Relaxed structures: YCuAs2

In YCuAs2, one As atom in 16 (4-fold site) was replaced by Si, Ga or Sn. All runs used one cell of 32 atoms, in which the atoms and the lattice relaxed.

YCuAs2 (P4/nmm), relaxed in PBE (VASP):
{"group": "P4/nmm", "origin": 2, "cell": {"a": 3.916, "c": 9.885}, "sites": [["As", "2a", 0.25, 0.75, 0], ["As", "2c", 0.25, 0.25, 0.6601], ["Cu", "2b", 0.25, 0.75, 0.5], ["Y", "2c", 0.25, 0.25, 0.2364]]}

Si substituting for As (4-fold site) in YCuAs2 (P4/nmm), 1 in 16, relaxed in PBE (VASP):
{"group": "I4mm", "cell": {"a": 7.858, "c": 19.594}, "sites": [["As", "2a", 0, 0, 0.9186], ["As", "4b", 0, 0.5, 0.4206], ["As", "8c", 0.2497, 0.2497, 0.5796], ["As", "8d", 0, 0.2511, 0.7497], ["As", "8d", 0, 0.2511, 0.2505], ["Cu", "8d", 0, 0.247, 0.498], ["Cu", "8d", 0, 0.2486, 0.0004], ["Si", "2a", 0, 0, 0.4256], ["Y", "2a", 0, 0, 0.1326], ["Y", "2a", 0, 0, 0.6307], ["Y", "4b", 0, 0.5, 0.1315], ["Y", "8c", 0.2494, 0.2494, 0.8688]]}

Ga substituting for As (4-fold site) in YCuAs2 (P4/nmm), 1 in 16, relaxed in PBE (VASP):
{"group": "I4mm", "cell": {"a": 7.906, "c": 19.463}, "sites": [["As", "2a", 0, 0, 0.9187], ["As", "4b", 0, 0.5, 0.4187], ["As", "8c", 0.2486, 0.2486, 0.5791], ["As", "8d", 0, 0.2494, 0.2513], ["As", "8d", 0, 0.2494, 0.7492], ["Cu", "8d", 0, 0.2484, 0.0009], ["Cu", "8d", 0, 0.2577, 0.4987], ["Ga", "2a", 0, 0, 0.4263], ["Y", "2a", 0, 0, 0.1333], ["Y", "2a", 0, 0, 0.63], ["Y", "4b", 0, 0.5, 0.1327], ["Y", "8c", 0.2441, 0.2441, 0.868]]}

Sn substituting for As (4-fold site) in YCuAs2 (P4/nmm), 1 in 16, relaxed in PBE (VASP):
{"group": "I4mm", "cell": {"a": 7.93, "c": 19.574}, "sites": [["As", "2a", 0, 0, 0.9197], ["As", "4b", 0, 0.5, 0.4179], ["As", "8c", 0.2494, 0.2494, 0.08], ["As", "8d", 0, 0.2485, 0.7482], ["As", "8d", 0, 0.2497, 0.251], ["Cu", "8d", 0, 0.2485, 0.0007], ["Cu", "8d", 0, 0.2669, 0.5016], ["Sn", "2a", 0, 0, 0.4224], ["Y", "2a", 0, 0, 0.1341], ["Y", "2a", 0, 0, 0.6285], ["Y", "4b", 0, 0.5, 0.1329], ["Y", "8c", 0.2419, 0.2419, 0.867]]}
